Pd3Sn4 (C2/m)

The starting structure is a calculated one from the Alexandria database (agm002179551).

How was it computed?
Structure relaxed by r2SCAN in the program VASP. Relaxed separately: PBEsol (VASP) and the machine-learned potential SevenNet-0.

Computing times, on virtual CPUs of a shared Intel Xeon server
Method | k-points | One run
r2SCAN (VASP) | 10×10×7 | not given
r2SCAN (GPAW) | 10×10×7 | 14 min on 8 CPUs
PBEsol (VASP) | 10×10×7 | not given
SCAN (VASP) | 10×10×7 | not given
MS-B86bl (VASP) | 10×10×7 | not given
SevenNet-0 | n/a | under 1 s on 1 CPU
One run is the wall time to compute the 7-atom cell from scratch, at fixed geometry with those k-points, plus any analysis of its bands, orbitals and charges, which differs between methods.

The density of states is a broadened average over interpolated bands, and can be 20% or more from the value at the Fermi level itself.

Where are the atoms?
The crystal is monoclinic, C2/m (No. 12), with a = 12.735 Å, b = 4.237 Å, c = 5.530 Å, β = 104.2°. Its sites are Pd 2a (0, 0, 0), 4i (0.2180, 0, 0.326); Sn 4i (0.1737, 0, 0.814), 4i (0.5696, 0, 0.322).

What is known of its stability?
At 0 K, SevenNet-0 finds no imaginary vibration in a supercell of 56 atoms.

What does the calculation predict?
Method | Formation energy (eV/atom) | Volume per atom (Å³) | Bulk modulus (GPa) | Density of states at E_F (states/eV per atom)
r2SCAN | −0.426 | 20.66 | n/a | 0.34
PBEsol | −0.512 | 20.20 | n/a | 0.35
SevenNet-0 | −0.482 | 21.33 | 88 | n/a

It has no band gap in r2SCAN, and the states at the Fermi level are mainly Pd d and Sn p.